Relaxed structures: SrNi2Ga2

Films of SrNi2Ga2 were cut with (100) or (101) faces. Each has the bulk's composition, and bare surfaces. Indices refer to the conventional cell of the ordered crystal (I4/mmm). The in-plane lattice was held at the bulk's, and all atoms relaxed.

SrNi2Ga2 (I4/mmm), relaxed in r2SCAN+rVV10:
{"group": "I4/mmm", "cell": {"a": 4.145, "c": 10.399}, "sites": [["Ga", "4e", 0, 0, 0.3582], ["Ni", "4d", 0, 0.5, 0.25], ["Sr", "2a", 0, 0, 0]]}

The (100) surface of SrNi2Ga2 (I4/mmm), 12.4 Å film, relaxed in r2SCAN:
30
Lattice="10.4646 0 0 0 4.1684 0 0 0 23.3291" pbc="T T F"
Ga 1.807 2.084 6.326
Ga 8.657 2.084 6.326
Sr 5.232 2.084 6.404
Ni 2.646 0 6.894
Ni 7.819 0 6.894
Sr 0 0 8.324
Ni 2.746 2.084 8.548
Ni 7.718 2.084 8.548
Ga 3.934 0 8.77
Ga 6.531 0 8.77
Ga 1.476 2.084 10.517
Ga 8.989 2.084 10.517
Ni 2.621 0 10.723
Ni 7.844 0 10.723
Sr 5.232 2.084 10.802
Sr 0 0 12.527
Ni 2.611 2.084 12.606
Ni 7.853 2.084 12.606
Ga 3.756 0 12.812
Ga 6.708 0 12.812
Ga 1.299 2.084 14.559
Ga 9.166 2.084 14.559
Ni 2.486 0 14.781
Ni 7.979 0 14.781
Sr 5.232 2.084 15.005
Ni 2.586 2.084 16.435
Ni 7.878 2.084 16.435
Sr 0 0 16.925
Ga 3.425 0 17.003
Ga 7.04 0 17.003

The (100) surface of SrNi2Ga2 (I4/mmm), 12.4 Å film, relaxed in PBEsol:
30
Lattice="10.2722 0 0 0 4.1451 0 0 0 23.3291" pbc="T T F"
Ga 1.538 2.073 6.34
Ga 8.734 2.073 6.34
Sr 5.136 2.073 6.461
Ni 2.521 0 6.882
Ni 7.751 0 6.882
Sr 0 0 8.414
Ni 2.659 2.073 8.488
Ni 7.613 2.073 8.488
Ga 3.835 0 8.757
Ga 6.438 0 8.757
Ga 1.428 2.073 10.503
Ga 8.844 2.073 10.503
Ni 2.569 0 10.744
Ni 7.703 0 10.744
Sr 5.136 2.073 10.776
Sr 0 0 12.553
Ni 2.567 2.073 12.585
Ni 7.705 2.073 12.585
Ga 3.708 0 12.826
Ga 6.564 0 12.826
Ga 1.302 2.073 14.572
Ga 8.971 2.073 14.572
Ni 2.477 0 14.841
Ni 7.795 0 14.841
Sr 5.136 2.073 14.915
Ni 2.615 2.073 16.447
Ni 7.657 2.073 16.447
Sr 0 0 16.868
Ga 3.598 0 16.989
Ga 6.674 0 16.989

The (100) surface of SrNi2Ga2 (I4/mmm), 12.4 Å film, relaxed in r2SCAN+rVV10:
30
Lattice="10.3983 0 0 0 4.1453 0 0 0 23.3291" pbc="T T F"
Ga 1.716 2.073 6.348
Ga 8.682 2.073 6.348
Sr 5.199 2.073 6.413
Ni 2.606 0 6.904
Ni 7.792 0 6.904
Sr 0 0 8.367
Ni 2.715 2.073 8.553
Ni 7.683 2.073 8.553
Ga 3.908 0 8.768
Ga 6.49 0 8.768
Ga 1.453 2.073 10.526
Ga 8.945 2.073 10.526
Ni 2.605 0 10.722
Ni 7.793 0 10.722
Sr 5.199 2.073 10.793
Sr 0 0 12.536
Ni 2.594 2.073 12.607
Ni 7.804 2.073 12.607
Ga 3.746 0 12.803
Ga 6.652 0 12.803
Ga 1.291 2.073 14.561
Ga 9.107 2.073 14.561
Ni 2.484 0 14.776
Ni 7.914 0 14.776
Sr 5.199 2.073 14.962
Ni 2.593 2.073 16.425
Ni 7.805 2.073 16.425
Sr 0 0 16.916
Ga 3.483 0 16.981
Ga 6.915 0 16.981

The (101) surface of SrNi2Ga2 (I4/mmm), 11.5 Å film, relaxed in r2SCAN:
15
Lattice="4.1684 0 0 -2.0842 5.6322 0 0 0 23.4392" pbc="T T F"
Ga 2.084 0.774 6.501
Ni 0 1.2 7.301
Sr 2.084 3.895 7.641
Ni 2.084 0.832 8.908
Ga 0 1.955 9.445
Ga 0 4.581 10.305
Ni 0 0.034 10.793
Sr 2.084 2.526 11.72
Ni 0 5.019 12.646
Ga 0 0.472 13.134
Ga 0 3.098 13.995
Ni 2.084 4.221 14.532
Sr 2.084 1.158 15.798
Ni 0 3.853 16.139
Ga 2.084 4.279 16.938

The (101) surface of SrNi2Ga2 (I4/mmm), 11.5 Å film, relaxed in PBEsol:
15
Lattice="4.1451 0 0 -2.0726 5.5385 0 0 0 23.4392" pbc="T T F"
Ga 2.073 0.769 6.491
Ni 0 1.209 7.313
Sr 2.073 3.852 7.68
Ni 2.073 0.831 8.903
Ga 0 1.95 9.464
Ga 0 4.494 10.307
Ni 0 0.031 10.8
Sr 2.073 2.484 11.72
Ni 0 4.938 12.64
Ga 0 0.475 13.132
Ga 0 3.019 13.975
Ni 2.073 4.138 14.536
Sr 2.073 1.117 15.759
Ni 0 3.76 16.126
Ga 2.073 4.2 16.949

The (101) surface of SrNi2Ga2 (I4/mmm), 11.5 Å film, relaxed in r2SCAN+rVV10:
15
Lattice="4.1453 0 0 -2.0726 5.5971 0 0 0 23.4392" pbc="T T F"
Ga 2.073 0.77 6.504
Ni 0 1.202 7.316
Sr 2.073 3.872 7.647
Ni 2.073 0.827 8.914
Ga 0 1.955 9.456
Ga 0 4.545 10.307
Ni 0 0.036 10.796
Sr 2.073 2.511 11.72
Ni 0 4.985 12.643
Ga 0 0.477 13.133
Ga 0 3.066 13.983
Ni 2.073 4.195 14.525
Sr 2.073 1.149 15.792
Ni 0 3.82 16.124
Ga 2.073 4.252 16.935
